Relaxed structures: Ba2HfS4

Biaxial strain was applied to Ba2HfS4 in the (001) plane. Positive strain is tensile. The atoms and the rest of the lattice relaxed, so that the only stress is the imposed one.

Ba2HfS4 (I4/mmm), relaxed in r2SCAN (our DFT code):
{"group": "I4/mmm", "cell": {"a": 4.947, "c": 15.801}, "sites": [["Ba", "4e", 0, 0, 0.3578], ["Hf", "2a", 0, 0, 0], ["S", "4c", 0, 0.5, 0], ["S", "4e", 0, 0, 0.1621]]}

Ba2HfS4 (I4/mmm), -0.75% biaxial strain in the (001) plane, relaxed in r2SCAN (our DFT code):
{"group": "I4/mmm", "cell": {"a": 4.91, "c": 15.866}, "sites": [["Ba", "4e", 0, 0, 0.3573], ["Hf", "2a", 0, 0, 0], ["S", "4c", 0, 0.5, 0], ["S", "4e", 0, 0, 0.162]]}

Ba2HfS4 (I4/mmm), -0.75% biaxial strain in the (001) plane, relaxed in PBEsol (our DFT code):
{"group": "I4/mmm", "cell": {"a": 4.86, "c": 15.615}, "sites": [["Ba", "4e", 0, 0, 0.3581], ["Hf", "2a", 0, 0, 0], ["S", "4c", 0, 0.5, 0], ["S", "4e", 0, 0, 0.1632]]}

Ba2HfS4 (I4/mmm), -0.75% biaxial strain in the (001) plane, relaxed in LDA (VASP):
{"group": "I4/mmm", "cell": {"a": 4.816, "c": 15.48}, "sites": [["Ba", "4e", 0, 0, 0.3582], ["Hf", "2a", 0, 0, 0], ["S", "4c", 0, 0.5, 0], ["S", "4e", 0, 0, 0.1635]]}

Ba2HfS4 (I4/mmm), -1.5% biaxial strain in the (001) plane, relaxed in r2SCAN (our DFT code):
{"group": "I4/mmm", "cell": {"a": 4.873, "c": 15.931}, "sites": [["Ba", "4e", 0, 0, 0.3568], ["Hf", "2a", 0, 0, 0], ["S", "4c", 0, 0.5, 0], ["S", "4e", 0, 0, 0.162]]}

Ba2HfS4 (I4/mmm), -1.5% biaxial strain in the (001) plane, relaxed in PBEsol (our DFT code):
{"group": "I4/mmm", "cell": {"a": 4.823, "c": 15.675}, "sites": [["Ba", "4e", 0, 0, 0.3576], ["Hf", "2a", 0, 0, 0], ["S", "4c", 0, 0.5, 0], ["S", "4e", 0, 0, 0.1631]]}

Ba2HfS4 (I4/mmm), -1.5% biaxial strain in the (001) plane, relaxed in LDA (VASP):
{"group": "I4/mmm", "cell": {"a": 4.78, "c": 15.54}, "sites": [["Ba", "4e", 0, 0, 0.3577], ["Hf", "2a", 0, 0, 0], ["S", "4c", 0, 0.5, 0], ["S", "4e", 0, 0, 0.1634]]}

Ba2HfS4 (I4/mmm), -2.25% biaxial strain in the (001) plane, relaxed in r2SCAN (our DFT code):
{"group": "I4/mmm", "cell": {"a": 4.835, "c": 15.996}, "sites": [["Ba", "4e", 0, 0, 0.3564], ["Hf", "2a", 0, 0, 0], ["S", "4c", 0, 0.5, 0], ["S", "4e", 0, 0, 0.1619]]}

Ba2HfS4 (I4/mmm), -2.25% biaxial strain in the (001) plane, relaxed in PBEsol (our DFT code):
{"group": "I4/mmm", "cell": {"a": 4.786, "c": 15.737}, "sites": [["Ba", "4e", 0, 0, 0.3571], ["Hf", "2a", 0, 0, 0], ["S", "4c", 0, 0.5, 0], ["S", "4e", 0, 0, 0.163]]}

Ba2HfS4 (I4/mmm), -2.25% biaxial strain in the (001) plane, relaxed in LDA (VASP):
{"group": "I4/mmm", "cell": {"a": 4.744, "c": 15.6}, "sites": [["Ba", "4e", 0, 0, 0.3572], ["Hf", "2a", 0, 0, 0], ["S", "4c", 0, 0.5, 0], ["S", "4e", 0, 0, 0.1633]]}

Ba2HfS4 (I4/mmm), -2.25% biaxial strain in the (001) plane, other dimensions held, relaxed in r2SCAN (our DFT code):
{"group": "I4/mmm", "cell": {"a": 4.835, "c": 15.802}, "sites": [["Ba", "4e", 0, 0, 0.3567], ["Hf", "2a", 0, 0, 0], ["S", "4c", 0, 0.5, 0], ["S", "4e", 0, 0, 0.1627]]}

Ba2HfS4 (I4/mmm), -2.25% biaxial strain in the (001) plane, other dimensions held, relaxed in PBEsol (our DFT code):
{"group": "I4/mmm", "cell": {"a": 4.786, "c": 15.554}, "sites": [["Ba", "4e", 0, 0, 0.3575], ["Hf", "2a", 0, 0, 0], ["S", "4c", 0, 0.5, 0], ["S", "4e", 0, 0, 0.1638]]}

Ba2HfS4 (I4/mmm), -2.25% biaxial strain in the (001) plane, other dimensions held, relaxed in LDA (VASP):
{"group": "I4/mmm", "cell": {"a": 4.744, "c": 15.424}, "sites": [["Ba", "4e", 0, 0, 0.3577], ["Hf", "2a", 0, 0, 0], ["S", "4c", 0, 0.5, 0], ["S", "4e", 0, 0, 0.164]]}
